Hf5Pd (Cmmm)

This crystal was derived from Nb5Pd (Cmmm) by replacing Nb by Hf.

How was it computed?
Structure relaxed by r2SCAN in the program VASP. Also run on that structure: rVV10 (Quantum ESPRESSO). Relaxed separately: PBEsol (GPAW) and optPBE-vdW (VASP).

Computing times, on virtual CPUs of a shared Intel Xeon server
Method | k-points | One run
r2SCAN (VASP) | 8×8×11 | not given
r2SCAN (GPAW) | 8×8×11 | 7.7 min on 8 CPUs
PBEsol (GPAW) | 8×8×11 | 2.9 min on 8 CPUs
rVV10 (Quantum ESPRESSO) | 8×8×11 | not given
optPBE-vdW (VASP) | 8×8×11 | not given
rSCAN (GPAW) | 8×8×11 | 6.7 min on 8 CPUs
One run is the wall time to compute the 6-atom cell from scratch, at fixed geometry with those k-points, plus any analysis of its bands, orbitals and charges, which differs between methods.

optPBE-vdW is a nonlocal van der Waals functional whose exchange was fitted to molecular dimers. The density of states is a broadened average over interpolated bands, and can be 20% or more from the value at the Fermi level itself.

Where are the atoms?
Orthorhombic, Cmmm (No. 65), with a = 4.903 Å, b = 15.147 Å, c = 3.333 Å
Hf 2a (0, 0, 0), 4i (0, 0.3524, 0), 4j (0, 0.1812, 1/2)
Pd 2c (0, 1/2, 1/2)

What does the calculation predict?
Property | Method and value
Formation energy (eV/atom) | r2SCAN gives −0.154, PBEsol gives −0.167, optPBE-vdW gives −0.159
Volume per atom (Å³) | r2SCAN gives 20.63, PBEsol gives 20.15, optPBE-vdW gives 20.94
Density of states at E_F (states/eV per atom) | r2SCAN gives 1.09, PBEsol gives 1.19, rVV10 gives 1.21, optPBE-vdW gives 1.26

It has no band gap in r2SCAN, and the states at the Fermi level are mainly Hf d. The machine-learned potential SevenNet-0 has no result, as it relaxes the crystal to another structure.